Relaxed structures: YScInN3

Biaxial strain was applied to YScInN3 in the (0001) plane. Positive strain is tensile. The atoms and the rest of the lattice relaxed, so that the only stress is the imposed one.

YScInN3 (P3m1), -1% biaxial strain in the (0001) plane, relaxed in r2SCAN (VASP):
{"group": "P3m1", "cell": {"a": 3.306, "c": 8.061}, "sites": [["In", "1b", "1/3", "2/3", 0.6715], ["N", "1a", 0, 0, 0.5064], ["N", "1b", "1/3", "2/3", 0.1553], ["N", "1c", "2/3", "1/3", 0.8419], ["Sc", "1a", 0, 0, 0.9927], ["Y", "1c", "2/3", "1/3", 0.3321]]}

YScInN3 (P3m1), -1% biaxial strain in the (0001) plane, relaxed in PBEsol (Quantum ESPRESSO):
{"group": "P3m1", "cell": {"a": 3.286, "c": 7.987}, "sites": [["In", "1b", "1/3", "2/3", 0.6715], ["N", "1a", 0, 0, 0.5061], ["N", "1b", "1/3", "2/3", 0.1549], ["N", "1c", "2/3", "1/3", 0.8434], ["Sc", "1a", 0, 0, 0.9923], ["Y", "1c", "2/3", "1/3", 0.3318]]}

YScInN3 (P3m1), -1% biaxial strain in the (0001) plane, relaxed in LDA (ABINIT):
{"group": "P3m1", "cell": {"a": 3.261, "c": 7.919}, "sites": [["In", "1b", "1/3", "2/3", 0.6718], ["N", "1a", 0, 0, 0.5066], ["N", "1b", "1/3", "2/3", 0.1544], ["N", "1c", "2/3", "1/3", 0.8436], ["Sc", "1a", 0, 0, 0.9919], ["Y", "1c", "2/3", "1/3", 0.3318]]}

YScInN3 (P3m1), -2% biaxial strain in the (0001) plane, relaxed in r2SCAN (VASP):
{"group": "P3m1", "cell": {"a": 3.273, "c": 8.103}, "sites": [["In", "1b", "1/3", "2/3", 0.6717], ["N", "1a", 0, 0, 0.5065], ["N", "1b", "1/3", "2/3", 0.155], ["N", "1c", "2/3", "1/3", 0.8418], ["Sc", "1a", 0, 0, 0.9929], ["Y", "1c", "2/3", "1/3", 0.3321]]}

YScInN3 (P3m1), -2% biaxial strain in the (0001) plane, relaxed in PBEsol (Quantum ESPRESSO):
{"group": "P3m1", "cell": {"a": 3.253, "c": 8.033}, "sites": [["In", "1b", "1/3", "2/3", 0.6717], ["N", "1a", 0, 0, 0.5062], ["N", "1b", "1/3", "2/3", 0.1546], ["N", "1c", "2/3", "1/3", 0.8432], ["Sc", "1a", 0, 0, 0.9925], ["Y", "1c", "2/3", "1/3", 0.3318]]}

YScInN3 (P3m1), -2% biaxial strain in the (0001) plane, relaxed in LDA (ABINIT):
{"group": "P3m1", "cell": {"a": 3.228, "c": 7.966}, "sites": [["In", "1b", "1/3", "2/3", 0.6719], ["N", "1a", 0, 0, 0.5067], ["N", "1b", "1/3", "2/3", 0.1541], ["N", "1c", "2/3", "1/3", 0.8434], ["Sc", "1a", 0, 0, 0.9922], ["Y", "1c", "2/3", "1/3", 0.3318]]}

YScInN3 (P3m1), -3% biaxial strain in the (0001) plane, relaxed in r2SCAN (VASP):
{"group": "P3m1", "cell": {"a": 3.24, "c": 8.147}, "sites": [["In", "1b", "1/3", "2/3", 0.6718], ["N", "1a", 0, 0, 0.5066], ["N", "1b", "1/3", "2/3", 0.1547], ["N", "1c", "2/3", "1/3", 0.8417], ["Sc", "1a", 0, 0, 0.9931], ["Y", "1c", "2/3", "1/3", 0.3321]]}

YScInN3 (P3m1), -3% biaxial strain in the (0001) plane, relaxed in PBEsol (Quantum ESPRESSO):
{"group": "P3m1", "cell": {"a": 3.219, "c": 8.079}, "sites": [["In", "1b", "1/3", "2/3", 0.6718], ["N", "1a", 0, 0, 0.5063], ["N", "1b", "1/3", "2/3", 0.1542], ["N", "1c", "2/3", "1/3", 0.8431], ["Sc", "1a", 0, 0, 0.9928], ["Y", "1c", "2/3", "1/3", 0.3317]]}

YScInN3 (P3m1), -3% biaxial strain in the (0001) plane, relaxed in LDA (ABINIT):
{"group": "P3m1", "cell": {"a": 3.195, "c": 8.014}, "sites": [["In", "1b", "1/3", "2/3", 0.6721], ["N", "1a", 0, 0, 0.5068], ["N", "1b", "1/3", "2/3", 0.1537], ["N", "1c", "2/3", "1/3", 0.8432], ["Sc", "1a", 0, 0, 0.9924], ["Y", "1c", "2/3", "1/3", 0.3317]]}

YScInN3 (P3m1), -3% biaxial strain in the (0001) plane, other dimensions held, relaxed in r2SCAN (VASP):
{"group": "P3m1", "cell": {"a": 3.24, "c": 8.019}, "sites": [["In", "1b", "1/3", "2/3", 0.6719], ["N", "1a", 0, 0, 0.5068], ["N", "1b", "1/3", "2/3", 0.1545], ["N", "1c", "2/3", "1/3", 0.8417], ["Sc", "1a", 0, 0, 0.9928], ["Y", "1c", "2/3", "1/3", 0.3322]]}

YScInN3 (P3m1), -3% biaxial strain in the (0001) plane, other dimensions held, relaxed in PBEsol (Quantum ESPRESSO):
{"group": "P3m1", "cell": {"a": 3.219, "c": 7.942}, "sites": [["In", "1b", "1/3", "2/3", 0.672], ["N", "1a", 0, 0, 0.5066], ["N", "1b", "1/3", "2/3", 0.154], ["N", "1c", "2/3", "1/3", 0.8431], ["Sc", "1a", 0, 0, 0.9924], ["Y", "1c", "2/3", "1/3", 0.3319]]}

YScInN3 (P3m1), -3% biaxial strain in the (0001) plane, other dimensions held, relaxed in LDA (ABINIT):
{"group": "P3m1", "cell": {"a": 3.195, "c": 7.871}, "sites": [["In", "1b", "1/3", "2/3", 0.6723], ["N", "1a", 0, 0, 0.5071], ["N", "1b", "1/3", "2/3", 0.1534], ["N", "1c", "2/3", "1/3", 0.8433], ["Sc", "1a", 0, 0, 0.992], ["Y", "1c", "2/3", "1/3", 0.3319]]}
